Crystal record: Cs2NaCoC6N6 (Fm-3m)

Cs2NaCoC6N6 was built from Cs2LiCoC6N6 (Fm-3m) by replacing Li by Na.

VASP relaxed the cell in HSE06, with PBE PAW potentials (C, N, Na_pv, Co, Cs_sv), a 520 eV cutoff, Gaussian smearing of 0.02 eV, 25% exact exchange screened at 0.2 1/Å, and energies, forces and stresses corrected to twice the k-points along each axis by r2SCAN's change. A copy was also relaxed with r2SCAN (VASP) and the machine-learned potential PET-OMat-S.

Computing times, on virtual CPUs of a shared Intel Xeon server
Method | k-points | One run
HSE06 (VASP) | 2×2×2 | not given
r2SCAN (VASP) | 4×4×4 | not given
rSCAN (VASP) | 4×4×4 | not given
DD-r2SCANH (VASP) | 2×2×2 | not given
PET-OMat-S | n/a | under 1 s on 1 CPU
PBEsol+DMFT (w2dynamics) | 6×6×6 | 14 min on 8 CPUs
One run is the wall time to compute the 16-atom cell from scratch, at fixed geometry with those k-points, plus any analysis of its bands, orbitals and charges, which differs between methods. One run of DD-r2SCANH (VASP) leaves out the run for its permittivity. Semilocal runs correct the energies, forces and stresses of HSE06 (VASP) for a coarse k-mesh, and a single run's time leaves them out. DMFT's k-points and times are for primitive cells, which can have fewer atoms, and one run covers its bands and all the iterations of its loop.

A machine-learned potential finds that this structure, once disturbed, distorts and gains at least 9 meV per atom. The properties listed below are for a state with no moment on Co. The formation energy's elemental references include diamond-cubic C. The HSE06 k-mesh is coarse, which can put its gap about 0.05 eV off.

data_Cs2NaCoC6N6
_symmetry_space_group_name_H-M 'Fm-3m'
_symmetry_Int_Tables_number 225
_cell_length_a 10.958
_cell_length_b 10.958
_cell_length_c 10.958
_cell_angle_alpha 90
_cell_angle_beta 90
_cell_angle_gamma 90
loop_
_atom_site_label
_atom_site_fract_x
_atom_site_fract_y
_atom_site_fract_z
Na1 0 0 0
C1 0 0 0.3291
N1 0 0 0.2231
Co1 0 0 0.5
Cs1 0.25 0.25 0.25

Property | Method and value
Band gap (eV) | HSE06 gives 6.85, r2SCAN gives 4.84
Formation energy (eV/atom) | HSE06 gives −0.206, r2SCAN gives −0.295, PET-OMat-S gives −0.256
Volume per atom (Å³) | HSE06 gives 20.56, r2SCAN gives 19.99, PET-OMat-S gives 20.96
Bulk modulus (GPa) | PET-OMat-S gives 22

In HSE06 the valence edge is mainly Co d and N p. The hybrid DD-r2SCANH in the program VASP disagrees on the band gap, giving 9.75 eV. Dynamical mean-field theory (PBEsol+DMFT in w2dynamics; U = 8.1 eV and J = 0.88 eV on Co d; a static U of 6 eV on N p) describes the paramagnet at 600 K. Such results depend on U and J, and a gap is typically 0.6 eV off. The paramagnet is an insulator, whose states are 58% Co d just below the gap and 38% just above. It has a gap of about 4.5 eV and no large unscreened d moment.

At 0 K, PBEsol in the program VASP finds it unstable, with imaginary vibration at the zone centre (down to 69i cm⁻¹).